Computed properties of LuAlSe3 (C2/m)

This crystal was derived from InAlO3 (C2/m; itself made from Al2O3 by substitution) by replacing In by Lu, then replacing O by Se.

Method
Structure relaxed by PBE in the program VASP. Also run on that structure: the hybrid PBE0@PBE (GPAW) and r2SCAN (VASP). Relaxed separately: the machine-learned potential MACE-MPA-0.

Computing times, on virtual CPUs of a shared server
Method | k-points | One run
PBE (VASP) | 7×3×7 | not given
r2SCAN (VASP) | 7×3×7 | not given
PBE0@PBE (GPAW) | 4×2×4 | 11 min on 6 CPUs
MACE-MPA-0 | n/a | under 1 s on 1 CPU
One run is the wall time to compute the 10-atom cell from scratch, at fixed geometry with those k-points, plus any analysis of its bands, orbitals and charges, which differs between methods.

Structure
The crystal is monoclinic, C2/m (No. 12), with a = 14.090 Å, b = 3.963 Å, c = 9.170 Å, β = 106.5°. Its sites are Se 4i (0.2070, 0, 0.153), 4i (0.4938, 0, 0.200), 4i (0.1499, 0, 0.521); Al 4i (0.3347, 0, 0.645); Lu 4i (0.1417, 0, 0.830). Lu has 6 Se at 2.71 to 2.88 Å; Al has 6 Se at 2.43 to 2.89 Å.

Properties
Property | Method and value
Band gap (eV) | PBE gives 1.25, PBE0@PBE gives 2.73, r2SCAN gives 1.62
Formation energy (eV/atom) | PBE gives −1.228, MACE-MPA-0 gives −1.268
Volume per atom (Å³) | PBE gives 24.54, MACE-MPA-0 gives 24.21
Bulk modulus (GPa) | MACE-MPA-0 gives 48
Harmonic-mean electron mass (m_e) | PBE gives 0.528
Harmonic-mean hole mass (m_e) | PBE gives 0.37

In PBE the gap is indirect; the valence edge is mainly Se p; the conduction edge is mainly Lu d, Se p and Al s.

Stability
At 0 K, MACE-MPA-0 finds no imaginary vibration in a supercell of 80 atoms.